Relaxed structures: RuMn3S6

In RuMn3S6, one Mn atom in 9 (site 1 of 2) was replaced by Ni or Zn. All runs used one cell of 30 atoms, in which the atoms and the lattice relaxed.

RuMn3S6 (R-3), spin-polarized, not the ground state, relaxed in r2SCAN:
{"group": "R-3", "cell": {"a": 6.044, "c": 16.331}, "sites": [["Mn", "3a", 0, 0, 0], ["Mn", "6c", 0, 0, 0.3248], ["Ru", "3b", 0, 0, 0.5], ["S", "18f", 0.0039, 0.6792, 0.5842]]}

Ni substituting for Mn (site 1 of 2) in RuMn3S6 (R-3), 1 in 9, spin-polarized, not the ground state, relaxed in r2SCAN:
{"group": "P-3", "cell": {"a": 6.002, "c": 16.347}, "sites": [["Mn", "2c", 0, 0, 0.3244], ["Mn", "2d", "1/3", "2/3", 0.0096], ["Mn", "2d", "1/3", "2/3", 0.333], ["Mn", "2d", "1/3", "2/3", 0.6603], ["Ni", "1a", 0, 0, 0], ["Ru", "1b", 0, 0, 0.5], ["Ru", "2d", "1/3", "2/3", 0.8317], ["S", "6g", 0.0031, 0.3405, 0.7509], ["S", "6g", 0.0038, 0.3245, 0.415], ["S", "6g", 0.0184, 0.6747, 0.9204]]}

Ni substituting for Mn (site 1 of 2) in RuMn3S6 (R-3), 1 in 9, spin-polarized, not the ground state, relaxed in PBEsol:
{"group": "P-3", "cell": {"a": 5.705, "c": 16.094}, "sites": [["Mn", "2c", 0, 0, 0.3271], ["Mn", "2d", "1/3", "2/3", 0.3389], ["Mn", "2d", "1/3", "2/3", 0.6673], ["Mn", "2d", "1/3", "2/3", 0.9958], ["Ni", "1a", 0, 0, 0], ["Ru", "1b", 0, 0, 0.5], ["Ru", "2d", "1/3", "2/3", 0.164], ["S", "6g", 0.0009, 0.3384, 0.748], ["S", "6g", 0.0023, 0.3299, 0.0795], ["S", "6g", 0.0053, 0.6693, 0.5857]]}

Zn substituting for Mn (site 1 of 2) in RuMn3S6 (R-3), 1 in 9, spin-polarized, not the ground state, relaxed in r2SCAN:
{"group": "P-3", "cell": {"a": 6.041, "c": 16.373}, "sites": [["Mn", "2c", 0, 0, 0.3254], ["Mn", "2d", "1/3", "2/3", 0.3412], ["Mn", "2d", "1/3", "2/3", 0.666], ["Mn", "2d", "1/3", "2/3", 0.9899], ["Ru", "1b", 0, 0, 0.5], ["Ru", "2d", "1/3", "2/3", 0.1726], ["S", "6g", 0.0029, 0.6642, 0.2506], ["S", "6g", 0.0046, 0.6807, 0.5845], ["S", "6g", 0.0219, 0.3552, 0.0809], ["Zn", "1a", 0, 0, 0]]}

Zn substituting for Mn (site 1 of 2) in RuMn3S6 (R-3), 1 in 9, spin-polarized, not the ground state, relaxed in PBEsol:
{"group": "P-3", "cell": {"a": 5.75, "c": 16.247}, "sites": [["Mn", "2c", 0, 0, 0.3301], ["Mn", "2d", "1/3", "2/3", 0.3417], ["Mn", "2d", "1/3", "2/3", 0.6643], ["Mn", "2d", "1/3", "2/3", 0.9917], ["Ru", "1b", 0, 0, 0.5], ["Ru", "2d", "1/3", "2/3", 0.1726], ["S", "6g", 0.0007, 0.3363, 0.7437], ["S", "6g", 0.0049, 0.6691, 0.5843], ["S", "6g", 0.0133, 0.3509, 0.0824], ["Zn", "1a", 0, 0, 0]]}
